Relaxed structures: Cu3NbSe2S2

Biaxial strain was applied to Cu3NbSe2S2 in the (001) plane. Positive strain is tensile. The atoms and the rest of the lattice relaxed, so that the only stress is the imposed one.

Cu3NbSe2S2 (Cmm2), -1% biaxial strain in the (001) plane, relaxed in r2SCAN (VASP):
{"group": "Cmm2", "cell": {"a": 7.685, "b": 7.929, "c": 5.589}, "sites": [["Cu", "2a", 0, 0, 0.5062], ["Cu", "4c", 0.25, 0.25, 0.9878], ["Nb", "2a", 0, 0, 0.0012], ["S", "4e", 0, 0.2357, 0.7572], ["Se", "4d", 0.2399, 0.5, 0.2513]]}

Cu3NbSe2S2 (Cmm2), -1% biaxial strain in the (001) plane, relaxed in PBE (VASP):
{"group": "Cmm2", "cell": {"a": 7.75, "b": 8.029, "c": 5.649}, "sites": [["Cu", "2a", 0, 0, 0.4938], ["Cu", "4c", 0.25, 0.25, 0.0118], ["Nb", "2a", 0, 0, 0.9991], ["S", "4e", 0, 0.2337, 0.2414], ["Se", "4d", 0.2405, 0.5, 0.7503]]}

Cu3NbSe2S2 (Cmm2), -0.5% biaxial strain in the (001) plane, relaxed in r2SCAN (VASP):
{"group": "Cmm2", "cell": {"a": 7.724, "b": 7.969, "c": 5.579}, "sites": [["Cu", "2a", 0, 0, 0.5062], ["Cu", "4c", 0.25, 0.25, 0.9877], ["Nb", "2a", 0, 0, 0.0013], ["S", "4e", 0, 0.2349, 0.7577], ["Se", "4d", 0.2407, 0.5, 0.2508]]}

Cu3NbSe2S2 (Cmm2), -0.5% biaxial strain in the (001) plane, relaxed in PBE (VASP):
{"group": "Cmm2", "cell": {"a": 7.79, "b": 8.07, "c": 5.64}, "sites": [["Cu", "2a", 0, 0, 0.5062], ["Cu", "4c", 0.25, 0.25, 0.9881], ["Nb", "2a", 0, 0, 0.0009], ["S", "4e", 0, 0.2329, 0.7591], ["Se", "4d", 0.2413, 0.5, 0.2493]]}

Cu3NbSe2S2 (Cmm2), +0.5% biaxial strain in the (001) plane, relaxed in r2SCAN (VASP):
{"group": "Cmm2", "cell": {"a": 7.801, "b": 8.05, "c": 5.561}, "sites": [["Cu", "2a", 0, 0, 0.5062], ["Cu", "4c", 0.25, 0.25, 0.9875], ["Nb", "2a", 0, 0, 0.0014], ["S", "4e", 0, 0.2333, 0.7587], ["Se", "4d", 0.2423, 0.5, 0.25]]}

Cu3NbSe2S2 (Cmm2), +0.5% biaxial strain in the (001) plane, relaxed in PBE (VASP):
{"group": "Cmm2", "cell": {"a": 7.868, "b": 8.151, "c": 5.622}, "sites": [["Cu", "2a", 0, 0, 0.4938], ["Cu", "4c", 0.25, 0.25, 0.0121], ["Nb", "2a", 0, 0, 0.999], ["S", "4e", 0, 0.2314, 0.24], ["Se", "4d", 0.243, 0.5, 0.7515]]}

Cu3NbSe2S2 (Cmm2), +1% biaxial strain in the (001) plane, relaxed in r2SCAN (VASP):
{"group": "Cmm2", "cell": {"a": 7.84, "b": 8.09, "c": 5.553}, "sites": [["Cu", "2a", 0, 0, 0.4938], ["Cu", "4c", 0.25, 0.25, 0.0126], ["Nb", "2a", 0, 0, 0.9985], ["S", "4e", 0, 0.2325, 0.2409], ["Se", "4d", 0.2432, 0.5, 0.7504]]}

Cu3NbSe2S2 (Cmm2), +1% biaxial strain in the (001) plane, relaxed in PBE (VASP):
{"group": "Cmm2", "cell": {"a": 7.907, "b": 8.191, "c": 5.613}, "sites": [["Cu", "2a", 0, 0, 0.5062], ["Cu", "4c", 0.25, 0.25, 0.9879], ["Nb", "2a", 0, 0, 0.001], ["S", "4e", 0, 0.2306, 0.7604], ["Se", "4d", 0.2439, 0.5, 0.2481]]}

Cu3NbSe2S2 (Cmm2), +1% biaxial strain in the (001) plane, other dimensions held, relaxed in r2SCAN (VASP):
{"group": "Cmm2", "cell": {"a": 7.84, "b": 8.09, "c": 5.571}, "sites": [["Cu", "2a", 0, 0, 0.4937], ["Cu", "4c", 0.25, 0.25, 0.0126], ["Nb", "2a", 0, 0, 0.9986], ["S", "4e", 0, 0.2323, 0.2405], ["Se", "4d", 0.2434, 0.5, 0.7508]]}

Cu3NbSe2S2 (Cmm2), +1% biaxial strain in the (001) plane, other dimensions held, relaxed in PBE (VASP):
{"group": "Cmm2", "cell": {"a": 7.907, "b": 8.191, "c": 5.631}, "sites": [["Cu", "2a", 0, 0, 0.5063], ["Cu", "4c", 0.25, 0.25, 0.9879], ["Nb", "2a", 0, 0, 0.001], ["S", "4e", 0, 0.2304, 0.7608], ["Se", "4d", 0.2442, 0.5, 0.2477]]}
